Relaxed structures: HfNbTi3C5

In HfNbTi3C5, one Hf atom in 5 was replaced by Y or Zr. All runs used one cell of 50 atoms, in which the atoms and the lattice relaxed.

HfNbTi3C5 (I4mm), relaxed in r2SCAN:
{"group": "I4mm", "cell": {"a": 3.141, "c": 22.074}, "sites": [["C", "2a", 0, 0, 0.1005], ["C", "2a", 0, 0, 0.3006], ["C", "2a", 0, 0, 0.4963], ["C", "2a", 0, 0, 0.7044], ["C", "2a", 0, 0, 0.8979], ["Hf", "2a", 0, 0, 0.6024], ["Nb", "2a", 0, 0, 0.9962], ["Ti", "2a", 0, 0, 0.2048], ["Ti", "2a", 0, 0, 0.3963], ["Ti", "2a", 0, 0, 0.8006]]}

HfNbTi3C5 (I4mm), relaxed in PBEsol:
{"group": "I4mm", "cell": {"a": 3.118, "c": 21.901}, "sites": [["C", "2a", 0, 0, 0.1006], ["C", "2a", 0, 0, 0.3006], ["C", "2a", 0, 0, 0.4964], ["C", "2a", 0, 0, 0.7043], ["C", "2a", 0, 0, 0.8978], ["Hf", "2a", 0, 0, 0.6021], ["Nb", "2a", 0, 0, 0.9965], ["Ti", "2a", 0, 0, 0.2043], ["Ti", "2a", 0, 0, 0.3966], ["Ti", "2a", 0, 0, 0.8006]]}

HfNbTi3C5 (I4mm), relaxed in r2SCAN+rVV10:
{"group": "I4mm", "cell": {"a": 3.135, "c": 22.035}, "sites": [["C", "2a", 0, 0, 0.1005], ["C", "2a", 0, 0, 0.3006], ["C", "2a", 0, 0, 0.4964], ["C", "2a", 0, 0, 0.7043], ["C", "2a", 0, 0, 0.8979], ["Hf", "2a", 0, 0, 0.6024], ["Nb", "2a", 0, 0, 0.9963], ["Ti", "2a", 0, 0, 0.2046], ["Ti", "2a", 0, 0, 0.3964], ["Ti", "2a", 0, 0, 0.8005]]}

Y substituting for Hf in HfNbTi3C5 (I4mm), 1 in 5, relaxed in r2SCAN:
{"group": "I4", "cell": {"a": 7.052, "c": 22.127}, "sites": [["C", "2a", 0, 0, 0.092], ["C", "2a", 0, 0, 0.3065], ["C", "2a", 0, 0, 0.4996], ["C", "2a", 0, 0, 0.6995], ["C", "2a", 0, 0, 0.9017], ["C", "8c", 0.0998, 0.3001, 0.4024], ["C", "8c", 0.1001, 0.3007, 0.9991], ["C", "8c", 0.1004, 0.2996, 0.8039], ["C", "8c", 0.1009, 0.2998, 0.5954], ["C", "8c", 0.1025, 0.3093, 0.2004], ["Hf", "8c", 0.102, 0.2986, 0.6978], ["Nb", "2a", 0, 0, 0.8039], ["Nb", "8c", 0.1003, 0.3011, 0.3038], ["Ti", "2a", 0, 0, 0.404], ["Ti", "2a", 0, 0, 0.5953], ["Ti", "2a", 0, 0, 0.9985], ["Ti", "8c", 0.0997, 0.2999, 0.4993], ["Ti", "8c", 0.1, 0.3007, 0.0946], ["Ti", "8c", 0.1003, 0.3003, 0.9036], ["Y", "2a", 0, 0, 0.1979]]}

Y substituting for Hf in HfNbTi3C5 (I4mm), 1 in 5, relaxed in PBEsol:
{"group": "I4", "cell": {"a": 6.996, "c": 21.956}, "sites": [["C", "2a", 0, 0, 0.0923], ["C", "2a", 0, 0, 0.3063], ["C", "2a", 0, 0, 0.4996], ["C", "2a", 0, 0, 0.6995], ["C", "2a", 0, 0, 0.9019], ["C", "8c", 0.0999, 0.3, 0.4024], ["C", "8c", 0.1001, 0.3006, 0.9991], ["C", "8c", 0.1004, 0.2996, 0.8038], ["C", "8c", 0.1008, 0.2997, 0.5955], ["C", "8c", 0.1022, 0.3087, 0.2001], ["Hf", "8c", 0.1021, 0.2986, 0.698], ["Nb", "2a", 0, 0, 0.8036], ["Nb", "8c", 0.1002, 0.301, 0.3037], ["Ti", "2a", 0, 0, 0.4038], ["Ti", "2a", 0, 0, 0.5956], ["Ti", "2a", 0, 0, 0.9984], ["Ti", "8c", 0.0998, 0.3, 0.4993], ["Ti", "8c", 0.1, 0.3008, 0.095], ["Ti", "8c", 0.1002, 0.3002, 0.9033], ["Y", "2a", 0, 0, 0.1981]]}

Y substituting for Hf in HfNbTi3C5 (I4mm), 1 in 5, relaxed in r2SCAN+rVV10:
{"group": "I4", "cell": {"a": 7.039, "c": 22.087}, "sites": [["C", "2a", 0, 0, 0.0921], ["C", "2a", 0, 0, 0.3065], ["C", "2a", 0, 0, 0.4997], ["C", "2a", 0, 0, 0.6995], ["C", "2a", 0, 0, 0.9017], ["C", "8c", 0.0999, 0.3001, 0.4024], ["C", "8c", 0.1001, 0.3007, 0.9991], ["C", "8c", 0.1004, 0.2996, 0.8039], ["C", "8c", 0.1009, 0.2998, 0.5955], ["C", "8c", 0.1024, 0.3092, 0.2003], ["Hf", "8c", 0.102, 0.2986, 0.6978], ["Nb", "2a", 0, 0, 0.8038], ["Nb", "8c", 0.1003, 0.3011, 0.3037], ["Ti", "2a", 0, 0, 0.4039], ["Ti", "2a", 0, 0, 0.5954], ["Ti", "2a", 0, 0, 0.9985], ["Ti", "8c", 0.0997, 0.3, 0.4993], ["Ti", "8c", 0.1, 0.3007, 0.0948], ["Ti", "8c", 0.1003, 0.3003, 0.9035], ["Y", "2a", 0, 0, 0.1979]]}

Zr substituting for Hf in HfNbTi3C5 (I4mm), 1 in 5, relaxed in r2SCAN:
{"group": "I4", "cell": {"a": 7.029, "c": 22.089}, "sites": [["C", "2a", 0, 0, 0.0949], ["C", "2a", 0, 0, 0.3043], ["C", "2a", 0, 0, 0.4994], ["C", "2a", 0, 0, 0.6995], ["C", "2a", 0, 0, 0.902], ["C", "8c", 0.1, 0.3001, 0.4022], ["C", "8c", 0.1, 0.3001, 0.9993], ["C", "8c", 0.1001, 0.2999, 0.8037], ["C", "8c", 0.1001, 0.2999, 0.5956], ["C", "8c", 0.1004, 0.3019, 0.1995], ["Hf", "8c", 0.1004, 0.2996, 0.6976], ["Nb", "2a", 0, 0, 0.8039], ["Nb", "8c", 0.1001, 0.3002, 0.304], ["Ti", "2a", 0, 0, 0.4038], ["Ti", "2a", 0, 0, 0.5952], ["Ti", "2a", 0, 0, 0.9992], ["Ti", "8c", 0.0999, 0.3, 0.4994], ["Ti", "8c", 0.1, 0.3, 0.9037], ["Ti", "8c", 0.1001, 0.3003, 0.0951], ["Zr", "2a", 0, 0, 0.1976]]}

Zr substituting for Hf in HfNbTi3C5 (I4mm), 1 in 5, relaxed in PBEsol:
{"group": "I4", "cell": {"a": 6.976, "c": 21.915}, "sites": [["C", "2a", 0, 0, 0.095], ["C", "2a", 0, 0, 0.3042], ["C", "2a", 0, 0, 0.4994], ["C", "2a", 0, 0, 0.6994], ["C", "2a", 0, 0, 0.9021], ["C", "8c", 0.1, 0.3, 0.4022], ["C", "8c", 0.1, 0.3001, 0.9993], ["C", "8c", 0.1001, 0.2999, 0.8036], ["C", "8c", 0.1001, 0.2999, 0.5956], ["C", "8c", 0.1004, 0.3017, 0.1994], ["Hf", "8c", 0.1004, 0.2997, 0.6979], ["Nb", "2a", 0, 0, 0.8036], ["Nb", "8c", 0.1, 0.3002, 0.3036], ["Ti", "2a", 0, 0, 0.4035], ["Ti", "2a", 0, 0, 0.5956], ["Ti", "2a", 0, 0, 0.9992], ["Ti", "8c", 0.1, 0.3, 0.4994], ["Ti", "8c", 0.1, 0.3, 0.9034], ["Ti", "8c", 0.1, 0.3002, 0.0955], ["Zr", "2a", 0, 0, 0.1979]]}

Zr substituting for Hf in HfNbTi3C5 (I4mm), 1 in 5, relaxed in r2SCAN+rVV10:
{"group": "I4", "cell": {"a": 7.017, "c": 22.049}, "sites": [["C", "2a", 0, 0, 0.095], ["C", "2a", 0, 0, 0.3043], ["C", "2a", 0, 0, 0.4994], ["C", "2a", 0, 0, 0.6995], ["C", "2a", 0, 0, 0.902], ["C", "8c", 0.1, 0.3001, 0.4022], ["C", "8c", 0.1, 0.3001, 0.9993], ["C", "8c", 0.1001, 0.2999, 0.8037], ["C", "8c", 0.1001, 0.2999, 0.5956], ["C", "8c", 0.1004, 0.3019, 0.1995], ["Hf", "8c", 0.1004, 0.2996, 0.6976], ["Nb", "2a", 0, 0, 0.8038], ["Nb", "8c", 0.1001, 0.3003, 0.3038], ["Ti", "2a", 0, 0, 0.4037], ["Ti", "2a", 0, 0, 0.5953], ["Ti", "2a", 0, 0, 0.9992], ["Ti", "8c", 0.0999, 0.3, 0.4994], ["Ti", "8c", 0.1, 0.3, 0.9036], ["Ti", "8c", 0.1001, 0.3003, 0.0952], ["Zr", "2a", 0, 0, 0.1977]]}
